Relaxed structures: LuCuAs2

Films of LuCuAs2 with (100) faces were cut to different thicknesses. Each has the bulk's composition, and bare surfaces. The in-plane lattice was held at the bulk's, and all atoms relaxed.

LuCuAs2 (P4/nmm), relaxed in r2SCAN:
{"group": "P4/nmm", "origin": 2, "cell": {"a": 3.83, "c": 9.748}, "sites": [["As", "2b", 0.25, 0.75, 0.5], ["As", "2c", 0.25, 0.25, 0.1635], ["Cu", "2a", 0.25, 0.75, 0], ["Lu", "2c", 0.25, 0.25, 0.7344]]}

LuCuAs2 (P4/nmm), relaxed in PBEsol:
{"group": "P4/nmm", "origin": 2, "cell": {"a": 3.812, "c": 9.528}, "sites": [["As", "2b", 0.25, 0.75, 0.5], ["As", "2c", 0.25, 0.25, 0.1662], ["Cu", "2a", 0.25, 0.75, 0], ["Lu", "2c", 0.25, 0.25, 0.7369]]}

The (100) surface of LuCuAs2 (P4/nmm), 3.8 Å film, relaxed in r2SCAN:
8
Lattice="3.8301 0 0 0 9.7485 0 0 0 14.9061" pbc="T T F"
As 1.915 8.867 5.78
Cu 0 0.314 6.749
As 0 4.53 6.679
Lu 0 7.278 6.966
Lu 1.915 2.471 7.94
As 1.915 5.219 8.227
Cu 1.915 9.435 8.158
As 0 0.881 9.126

The (100) surface of LuCuAs2 (P4/nmm), 3.8 Å film, relaxed in PBEsol:
8
Lattice="3.8124 0 0 0 9.5282 0 0 0 14.9061" pbc="T T F"
As 1.906 8.766 5.743
As 0 4.399 6.687
Cu 0 0.387 6.754
Lu 0 7.144 6.932
Lu 1.906 2.385 7.974
As 1.906 5.129 8.219
Cu 1.906 9.141 8.152
As 0 0.762 9.163

The (100) surface of LuCuAs2 (P4/nmm), 5.7 Å film, relaxed in r2SCAN:
12
Lattice="3.8301 0 0 0 9.7485 0 0 0 16.8123" pbc="T T F"
As 1.915 8.384 6.21
As 0 4.778 6.392
Lu 1.915 2.673 6.644
Cu 0 9.638 6.798
As 0 1.693 8.406
As 1.915 4.856 8.406
Lu 0 7.074 8.406
Cu 1.915 9.489 8.406
Cu 0 9.638 10.014
Lu 1.915 2.673 10.168
As 0 4.778 10.42
As 1.915 8.384 10.602

The (100) surface of LuCuAs2 (P4/nmm), 5.7 Å film, relaxed in PBEsol:
12
Lattice="3.8124 0 0 0 9.5282 0 0 0 16.8123" pbc="T T F"
As 1.906 8.179 6.218
As 0 4.674 6.422
Lu 1.906 2.547 6.617
Cu 0 9.45 6.78
As 0 1.699 8.406
As 1.906 4.724 8.406
Lu 0 6.929 8.406
Cu 1.906 9.335 8.406
Cu 0 9.45 10.032
Lu 1.906 2.547 10.195
As 0 4.674 10.39
As 1.906 8.179 10.594

The (100) surface of LuCuAs2 (P4/nmm), 7.6 Å film, relaxed in r2SCAN:
16
Lattice="3.8301 0 0 0 9.7485 0 0 0 18.7184" pbc="T T F"
As 1.915 8.996 6.117
As 0 4.822 6.244
Lu 1.915 2.44 6.865
Cu 0 0.276 6.976
Lu 0 7.34 7.81
As 1.915 4.97 7.911
Cu 1.915 0.067 8.542
As 0 1.894 8.797
As 1.915 7.854 9.921
Cu 0 9.682 10.176
As 0 4.778 10.807
Lu 1.915 2.409 10.909
Cu 1.915 9.473 11.743
Lu 0 7.308 11.853
As 1.915 4.926 12.474
As 0 0.753 12.601

The (100) surface of LuCuAs2 (P4/nmm), 7.6 Å film, relaxed in PBEsol:
16
Lattice="3.8124 0 0 0 9.5282 0 0 0 18.7184" pbc="T T F"
As 1.906 8.525 6.178
As 0 4.636 6.464
Lu 1.906 2.358 6.78
Cu 0 0.12 6.879
Lu 0 7.033 8.083
As 1.906 4.719 8.223
Cu 1.906 0.036 8.501
As 0 1.76 8.66
As 1.906 7.768 10.058
Cu 0 9.493 10.218
As 0 4.809 10.496
Lu 1.906 2.495 10.636
Cu 1.906 9.408 11.84
Lu 0 7.171 11.939
As 1.906 4.892 12.254
As 0 1.004 12.54

The (100) surface of LuCuAs2 (P4/nmm), 9.5 Å film, relaxed in r2SCAN:
20
Lattice="3.8301 0 0 0 9.7485 0 0 0 20.6245" pbc="T T F"
As 0 4.687 6.336
As 1.915 8.565 6.282
Lu 1.915 2.472 6.736
Cu 0 9.743 6.831
As 1.915 4.852 8.185
Lu 0 7.115 8.251
As 0 1.628 8.549
Cu 1.915 9.684 8.554
Lu 1.915 2.772 10.312
As 0 4.964 10.312
As 1.915 7.977 10.312
Cu 0 9.596 10.312
As 0 1.628 12.076
Cu 1.915 9.684 12.071
As 1.915 4.852 12.439
Lu 0 7.115 12.373
Cu 0 9.743 13.793
Lu 1.915 2.472 13.889
As 0 4.687 14.288
As 1.915 8.565 14.342

The (100) surface of LuCuAs2 (P4/nmm), 9.5 Å film, relaxed in PBEsol:
20
Lattice="3.8124 0 0 0 9.5282 0 0 0 20.6245" pbc="T T F"
As 1.906 8.358 6.285
As 0 4.595 6.388
Lu 1.906 2.395 6.719
Cu 0 0.014 6.805
As 1.906 4.736 8.231
Lu 0 6.976 8.256
As 0 1.616 8.544
Cu 1.906 9.465 8.555
Lu 1.906 2.643 10.312
As 0 4.849 10.312
As 1.906 7.77 10.312
Cu 0 9.394 10.312
As 0 1.616 12.08
Cu 1.906 9.465 12.07
As 1.906 4.736 12.394
Lu 0 6.976 12.369
Cu 0 0.014 13.819
Lu 1.906 2.395 13.906
As 0 4.595 14.237
As 1.906 8.358 14.339
